Relaxed structures: Ca5B3O9F

Hydrostatic pressure was applied to Ca5B3O9F. The atoms and the lattice relaxed at each pressure.

Ca5B3O9F (Cm), at 2 GPa, relaxed in r2SCAN:
{"group": "Cm", "cell": {"a": 8.078, "b": 15.931, "c": 3.507, "beta": 100.75}, "sites": [["B", "2a", 0.1461, 0.5, 0.3274], ["B", "4b", 0.0791, 0.1955, 0.9514], ["Ca", "2a", 0.0011, 0, 0.0061], ["Ca", "4b", 0.2643, 0.3212, 0.3676], ["Ca", "4b", 0.3875, 0.1172, 0.7088], ["F", "2a", 0.205, 0, 0.6096], ["O", "2a", 0.3184, 0.5, 0.419], ["O", "4b", 0.0584, 0.4255, 0.2804], ["O", "4b", 0.0659, 0.2713, 0.7599], ["O", "4b", 0.2352, 0.1724, 0.154], ["O", "4b", 0.4412, 0.3553, 0.9439]]}

Ca5B3O9F (Cm), at 2 GPa, relaxed in PBEsol:
{"group": "Cm", "cell": {"a": 8.049, "b": 15.882, "c": 3.489, "beta": 100.61}, "sites": [["B", "2a", 0.1458, 0.5, 0.3274], ["B", "4b", 0.0793, 0.1959, 0.9517], ["Ca", "2a", 0.0006, 0, 0.005], ["Ca", "4b", 0.2639, 0.3214, 0.3663], ["Ca", "4b", 0.3872, 0.1174, 0.7096], ["F", "2a", 0.2048, 0, 0.6092], ["O", "2a", 0.3193, 0.5, 0.4195], ["O", "4b", 0.0577, 0.425, 0.2803], ["O", "4b", 0.0665, 0.2723, 0.7599], ["O", "4b", 0.2363, 0.1728, 0.1565], ["O", "4b", 0.4407, 0.3555, 0.9421]]}

Ca5B3O9F (Cm), at 4 GPa, relaxed in r2SCAN:
{"group": "Cm", "cell": {"a": 8.037, "b": 15.829, "c": 3.483, "beta": 100.75}, "sites": [["B", "2a", 0.1472, 0.5, 0.3284], ["B", "4b", 0.0783, 0.195, 0.9502], ["Ca", "2a", 0.0028, 0, 0.0097], ["Ca", "4b", 0.2644, 0.3206, 0.3687], ["Ca", "4b", 0.3878, 0.1169, 0.7088], ["F", "2a", 0.2059, 0, 0.6103], ["O", "2a", 0.3198, 0.5, 0.4225], ["O", "4b", 0.0588, 0.4252, 0.2801], ["O", "4b", 0.0645, 0.2709, 0.7549], ["O", "4b", 0.2351, 0.1719, 0.1533], ["O", "4b", 0.4401, 0.3559, 0.9457]]}

Ca5B3O9F (Cm), at 4 GPa, relaxed in PBEsol:
{"group": "Cm", "cell": {"a": 8.007, "b": 15.778, "c": 3.464, "beta": 100.61}, "sites": [["B", "2a", 0.147, 0.5, 0.3286], ["B", "4b", 0.0785, 0.1954, 0.9504], ["Ca", "2a", 0.0025, 0, 0.009], ["Ca", "4b", 0.2641, 0.3209, 0.3675], ["Ca", "4b", 0.3876, 0.117, 0.7097], ["F", "2a", 0.2058, 0, 0.6098], ["O", "2a", 0.3207, 0.5, 0.4232], ["O", "4b", 0.0582, 0.4247, 0.28], ["O", "4b", 0.065, 0.2717, 0.7545], ["O", "4b", 0.2362, 0.1724, 0.1558], ["O", "4b", 0.4395, 0.3562, 0.9439]]}

Ca5B3O9F (Cm), at 6 GPa, relaxed in r2SCAN:
{"group": "Cm", "cell": {"a": 8.0, "b": 15.735, "c": 3.46, "beta": 100.76}, "sites": [["B", "2a", 0.1484, 0.5, 0.3295], ["B", "4b", 0.0775, 0.1945, 0.949], ["Ca", "2a", 0.0045, 0, 0.0131], ["Ca", "4b", 0.2645, 0.3201, 0.3697], ["Ca", "4b", 0.3882, 0.1165, 0.7088], ["F", "2a", 0.2069, 0, 0.6114], ["O", "2a", 0.3213, 0.5, 0.4257], ["O", "4b", 0.0594, 0.4249, 0.2799], ["O", "4b", 0.063, 0.2704, 0.7501], ["O", "4b", 0.2349, 0.1714, 0.1524], ["O", "4b", 0.4389, 0.3564, 0.9474]]}

Ca5B3O9F (Cm), at 6 GPa, relaxed in PBEsol:
{"group": "Cm", "cell": {"a": 7.969, "b": 15.683, "c": 3.441, "beta": 100.63}, "sites": [["B", "2a", 0.1482, 0.5, 0.3297], ["B", "4b", 0.0776, 0.1948, 0.9491], ["Ca", "2a", 0.0043, 0, 0.0127], ["Ca", "4b", 0.2643, 0.3202, 0.3686], ["Ca", "4b", 0.388, 0.1166, 0.7097], ["F", "2a", 0.2068, 0, 0.6108], ["O", "2a", 0.3222, 0.5, 0.4266], ["O", "4b", 0.0589, 0.4245, 0.2799], ["O", "4b", 0.0634, 0.2712, 0.7493], ["O", "4b", 0.236, 0.1719, 0.1549], ["O", "4b", 0.4383, 0.3567, 0.9457]]}

Ca5B3O9F (Cm), at 8 GPa, relaxed in r2SCAN:
{"group": "Cm", "cell": {"a": 7.964, "b": 15.647, "c": 3.438, "beta": 100.77}, "sites": [["B", "2a", 0.1497, 0.5, 0.3302], ["B", "4b", 0.0766, 0.194, 0.9471], ["Ca", "2a", 0.0063, 0, 0.0167], ["Ca", "4b", 0.2646, 0.3194, 0.3707], ["Ca", "4b", 0.3887, 0.1162, 0.7087], ["F", "2a", 0.2079, 0, 0.6129], ["O", "2a", 0.3229, 0.5, 0.4292], ["O", "4b", 0.0601, 0.4247, 0.2798], ["O", "4b", 0.0616, 0.2698, 0.7457], ["O", "4b", 0.2345, 0.1709, 0.1515], ["O", "4b", 0.4376, 0.357, 0.949]]}

Ca5B3O9F (Cm), at 8 GPa, relaxed in PBEsol:
{"group": "Cm", "cell": {"a": 7.934, "b": 15.591, "c": 3.421, "beta": 100.65}, "sites": [["B", "2a", 0.1494, 0.5, 0.3309], ["B", "4b", 0.0767, 0.1943, 0.9485], ["Ca", "2a", 0.006, 0, 0.016], ["Ca", "4b", 0.2644, 0.3195, 0.3698], ["Ca", "4b", 0.3884, 0.1163, 0.7095], ["F", "2a", 0.2078, 0, 0.6121], ["O", "2a", 0.3236, 0.5, 0.4296], ["O", "4b", 0.0596, 0.4242, 0.2797], ["O", "4b", 0.0616, 0.2705, 0.744], ["O", "4b", 0.2358, 0.1712, 0.1537], ["O", "4b", 0.437, 0.3572, 0.9473]]}
